Relaxed structures: MgSn2O3

Films of MgSn2O3 with (010) faces were cut to different thicknesses. Each has the bulk's composition, and bare surfaces. Indices refer to the conventional cell of the ordered crystal (P21/m). The in-plane lattice was held at the bulk's, and all atoms relaxed.

MgSn2O3 (P21/m), relaxed in PBE (VASP):
{"group": "P2_1/m", "cell": {"a": 6.449, "b": 3.985, "c": 8.885, "beta": 94.01}, "sites": [["Mg", "2e", 0.425, 0.75, 0.0956], ["O", "2e", 0.0905, 0.25, 0.4256], ["O", "2e", 0.2125, 0.75, 0.2469], ["O", "2e", 0.3754, 0.25, 0.067], ["Sn", "2e", 0.0737, 0.25, 0.1727], ["Sn", "2e", 0.2316, 0.75, 0.4934]]}

The (010) surface of MgSn2O3 (P21/m), 4.0 Å film, relaxed in PBE (VASP):
12
Lattice="8.8781 0.2859 0 -0.662 6.4244 0 0 0 14.998" pbc="T T F"
Sn 3.156 0.105 6.318
Sn 5.39 3.396 6.318
O 1.317 0.098 7.22
O 7.23 3.401 7.22
Mg -0.166 1.606 7.485
O 4.271 1.75 7.455
Mg -0.496 4.818 7.513
O 3.945 4.96 7.543
O 0.986 3.31 7.778
O 6.899 6.612 7.778
Sn 2.826 3.314 8.68
Sn 5.06 6.605 8.68

The (010) surface of MgSn2O3 (P21/m), 6.0 Å film, relaxed in PBE (VASP):
18
Lattice="8.8781 0.2859 0 -0.662 6.4244 0 0 0 16.996" pbc="T T F"
Sn 6.867 6.063 6.417
Sn 4.171 1.681 6.47
O 7.748 4.116 6.529
O 4.695 6.219 6.522
O 2.021 1.564 6.602
Mg 0.326 2.531 6.598
Sn 1.599 0.51 8.498
O 3.916 0.962 8.498
O -0.02 2.094 8.498
Mg 7.511 3.874 8.498
Sn 4.199 5.335 8.498
O 6.434 5.558 8.498
O 2.021 1.564 10.394
Mg 0.326 2.531 10.398
Sn 4.171 1.681 10.526
O 7.748 4.116 10.467
O 4.695 6.219 10.474
Sn 6.867 6.063 10.579

The (010) surface of MgSn2O3 (P21/m), 8.0 Å film, relaxed in PBE (VASP):
24
Lattice="8.8781 0.2859 0 -0.662 6.4244 0 0 0 18.9939" pbc="T T F"
O 4.566 6.071 6.442
O 1.976 1.505 6.489
Sn 4.122 1.584 6.497
Sn 6.755 6.031 6.456
Mg 0.414 2.664 6.599
O 7.779 4.164 6.559
Sn 1.495 0.477 8.394
Sn 4.039 5.146 8.353
O 3.751 0.746 8.458
O 0.221 2.317 8.535
Mg 7.628 3.993 8.55
O 6.217 5.41 8.505
Mg 0.588 2.718 10.444
O 1.999 1.3 10.489
O 7.995 4.394 10.459
O 4.465 5.964 10.536
Sn 4.177 1.565 10.641
Sn 6.721 6.234 10.6
O 0.437 2.546 12.435
Mg 7.802 4.047 12.395
Sn 1.462 0.68 12.538
Sn 4.094 5.126 12.497
O 6.24 5.205 12.505
O 3.65 0.639 12.552
